Crystal record: Sb2S2Te (R3m)

The starting structure is a calculated one from the Alexandria database (agm002181991).

We optimised the atoms and lattice with plane-wave r2SCAN+rVV10 in VASP, keeping the symmetry. We then ran the hybrid HSE06 (VASP) and LAK (VASP) on the result. For comparison we relaxed it with rev-vdW-DF2 (Quantum ESPRESSO).

Computing times, on virtual CPUs of a shared Intel Xeon server
Method | k-points | One run
r2SCAN+rVV10 (VASP) | 10×10×10 | not given
rev-vdW-DF2 (Quantum ESPRESSO) | 10×10×10 | 2.5 min on 8 CPUs
LAK (VASP) | 10×10×10 | not given
MGGAC (VASP) | 10×10×10 | not given
LC-ωPBE (VASP) | 6×6×6 | not given
HSE06 (VASP) | 6×6×6 | not given
One run is the wall time to compute the 5-atom cell from scratch, at fixed geometry with those k-points, plus any analysis of its bands, orbitals and charges, which differs between methods.

Spin-orbit coupling is left out of the properties listed below, though the crystal holds Sb and Te. The formation energy's elemental references include the S8 molecule.

The crystal is trigonal (R3m). Its primitive cell in POSCAR format:
Sb2S2Te
1.0
2.0132 3.487 0
-2.0132 3.487 0
0 -2.3247 9.5703
S Sb Te
2 2 1
Direct
0.393 0.393 0.1791
0.1665 0.1665 0.4996
0.9979 0.9979 0.9938
0.7857 0.7857 0.357
0.6018 0.6018 0.8055

Band gap (eV): r2SCAN+rVV10 gives 0.79, HSE06 gives 1.05, rev-vdW-DF2 gives 0.59, LAK gives 0.93
Formation energy (eV/atom): r2SCAN+rVV10 gives −0.250, rev-vdW-DF2 gives −0.273
Volume per atom (Å³): r2SCAN+rVV10 gives 26.87, rev-vdW-DF2 gives 26.84
Harmonic-mean hole mass (m_e): r2SCAN+rVV10 gives 0.31

In r2SCAN+rVV10 the gap is indirect; the valence edge is mainly S p, Sb s and Te p; the conduction edge is mainly Sb p and Te p. LC-ωPBE typically makes a semiconductor's gap 4.5 eV too wide. The hybrid LC-ωPBE in the program VASP disagrees on the band gap, giving 4.56 eV.